Crystal record: Cu5S2Se2Te (R3m)

Cu5S2Se2Te was derived from Zn5S2Se2Te (R3m; itself made from ZnS by substitution) by replacing Zn by Cu.

Structure relaxed by PBE in the program VASP. Relaxed separately: the machine-learned potential PET-OMat-S.

Computing times, on virtual CPUs of a shared server
Method | k-points | One run
PBE (VASP) | 9×9×9 | 4.3 min on 8 CPUs
PET-OMat-S | n/a | under 1 s on 1 CPU
One run is the wall time to compute the 10-atom cell from scratch, at fixed geometry with those k-points, plus any analysis of its bands, orbitals and charges, which differs between methods.

The density of states is a broadened average over interpolated bands, and can be 20% or more from the value at the Fermi level itself. The formation energy's elemental references include the S8 molecule.

The crystal is trigonal, R3m (No. 160, hexagonal axes), with a = 3.802 Å, c = 48.769 Å. Its sites are S 3a (0, 0, 0.0802), 3a (0, 0, 0.2186); Cu 3a (0, 0, 0.7345), 3a (0, 0, 0.1254), 3a (0, 0, 0.5400), 3a (0, 0, 0.2645), 3a (0, 0, 0.9991); Se 3a (0, 0, 0.6843), 3a (0, 0, 0.9506); Te 3a (0, 0, 0.4861).

Method | Formation energy (eV/atom) | Volume per atom (Å³) | Bulk modulus (GPa) | Density of states at E_F (states/eV per atom)
PBE | −0.125 | 20.35 | n/a | 0.84
PET-OMat-S | −0.135 | 20.16 | 72 | n/a

It has no band gap in PBE. Local-orbital RPBE in the program SIESTA disagrees on the formation energy, giving 0.009 eV/atom.

At 0 K, PET-OMat-S finds no imaginary vibration in a supercell of 40 atoms.